Relaxed structures: Pd2Ag2Al

In Pd2Ag2Al, a fraction x of the Al atoms was replaced by Ga. Every composition used one cell of 10 atoms with 2 of these sites, and the atoms and the lattice relaxed.

Pd2Ag2Al (Fmmm), relaxed in PBEsol (our DFT code):
{"group": "Fmmm", "cell": {"a": 4.073, "b": 4.082, "c": 18.196}, "sites": [["Ag", "8i", 0, 0, 0.195], ["Al", "4a", 0, 0, 0], ["Pd", "8i", 0, 0, 0.4147]]}

Pd2Ag2Al (Fmmm), relaxed in r2SCAN (our DFT code):
{"group": "Fmmm", "cell": {"a": 4.103, "b": 4.116, "c": 18.358}, "sites": [["Ag", "8i", 0, 0, 0.1944], ["Al", "4a", 0, 0, 0], ["Pd", "8i", 0, 0, 0.4158]]}

Pd4Ag4AlGa (Cmmm), relaxed in r2SCAN-L (VASP):
{"group": "Cmmm", "cell": {"a": 4.154, "b": 18.507, "c": 4.131}, "sites": [["Ag", "4i", 0, 0.1943, 0], ["Ag", "4j", 0, 0.3056, 0.5], ["Al", "2c", 0, 0.5, 0.5], ["Ga", "2a", 0, 0, 0], ["Pd", "4i", 0, 0.4155, 0], ["Pd", "4j", 0, 0.0844, 0.5]]}

Pd4Ag4AlGa (Cmmm), relaxed in r2SCAN (our DFT code):
{"group": "Cmmm", "cell": {"a": 4.124, "b": 18.378, "c": 4.103}, "sites": [["Ag", "4i", 0, 0.1945, 0], ["Ag", "4j", 0, 0.3054, 0.5], ["Al", "2c", 0, 0.5, 0.5], ["Ga", "2a", 0, 0, 0], ["Pd", "4i", 0, 0.4152, 0], ["Pd", "4j", 0, 0.0847, 0.5]]}

Pd4Ag4AlGa (Cmmm), relaxed in HSE06 (our DFT code):
{"group": "Cmmm", "cell": {"a": 4.156, "b": 18.38, "c": 4.123}, "sites": [["Ag", "4i", 0, 0.1936, 0], ["Ag", "4j", 0, 0.3063, 0.5], ["Al", "2c", 0, 0.5, 0.5], ["Ga", "2a", 0, 0, 0], ["Pd", "4i", 0, 0.4165, 0], ["Pd", "4j", 0, 0.0835, 0.5]]}

Pd2Ag2Ga (Fmmm), relaxed in PBEsol (our DFT code) (doubtful):
{"group": "Fmmm", "cell": {"a": 4.077, "b": 4.089, "c": 18.245}, "sites": [["Ag", "8i", 0, 0, 0.1953], ["Ga", "4a", 0, 0, 0], ["Pd", "8i", 0, 0, 0.4137]]}
